Crystal record: Sn4PbSeTe4 (R3m)

Sn4PbSeTe4 was modelled from Sn4GeSeTe4 (R3m) by replacing Ge by Pb.

Method
The geometry is from r2SCAN (our DFT code, 500 eV cutoff) under symmetry constraints. Values from the hybrid HSE06 (our DFT code) and PBEsol (our DFT code) follow a separate relaxation.

Computing times, on virtual CPUs of a shared AMD EPYC server
Method | k-points | One run
r2SCAN (our DFT code) | 8×8×8 | 2.7 min on 2 CPUs
PBEsol (our DFT code) | 8×8×8 | 3.8 min on 1 CPU
mTASK (VASP) | 8×8×8 | not given
r2SCAN+rVV10 (our DFT code) | 8×8×8 | 94 s on 2 CPUs
HSE06 (our DFT code) | 8×8×8 | 1.8 min on 16 CPUs
HSE12 (our DFT code) | 8×8×8 | 2.7 min on 16 CPUs
One run is the wall time to compute the 10-atom cell from scratch, at fixed geometry with those k-points, plus any analysis of its bands, orbitals and charges, which differs between methods.

Spin-orbit coupling is left out of the properties listed below, though the crystal holds Pb and Te.

Properties
Method | Band gap (eV) | Formation energy (eV/atom) | Volume per atom (Å³) | Harmonic-mean electron mass (m_e)
r2SCAN | 0.42 | −0.341 | 32.21 | 0.219
HSE06 | 0.50 | −0.335 | 31.98 | 0.184
PBEsol | n/a | −0.337 | 30.52 | n/a

In r2SCAN the gap is direct; the valence edge is mainly Te p and Sn s. Local-orbital PBEsol in the program CP2K disagrees on the band gap, giving 0.06 eV. mTASK in the program VASP disagrees on the band gap, giving 0.76 eV.

Stability
The polar vibrations of monochalcogenides of Ge, Sn or Pb are sensitive to the pseudopotential, the basis and, with a narrow gap or none, the k-mesh. Under one functional, two programs can differ on them by tens of cm⁻¹, and even on whether the cell is stable, so a difference between methods needn't come from the functional. At 0 K, r2SCAN finds no imaginary vibration at the zone centre, though the machine-learned potential SevenNet-0 finds a vibration that is very soft or unstable.

Structure
The crystal is trigonal (R3m). Its primitive cell in JSON:
{"lattice_angstrom": [[-2.2346, 3.8704, 0.0], [2.2346, 3.8704, 0.0], [2.2346, -1.2901, -18.6202]], "species": ["Pb", "Se", "Sn", "Sn", "Sn", "Sn", "Te", "Te", "Te", "Te"], "fractional": [[0.6132, 0.1934, 0.4198], [0.0003, 0.4998, 0.5005], [0.0053, 0.9973, 0.008], [0.4018, 0.7991, 0.6027], [0.8067, 0.5967, 0.21], [0.2038, 0.3981, 0.8057], [0.1995, 0.9002, 0.2993], [0.5971, 0.7015, 0.8956], [0.3984, 0.3008, 0.0976], [0.7954, 0.1023, 0.693]]}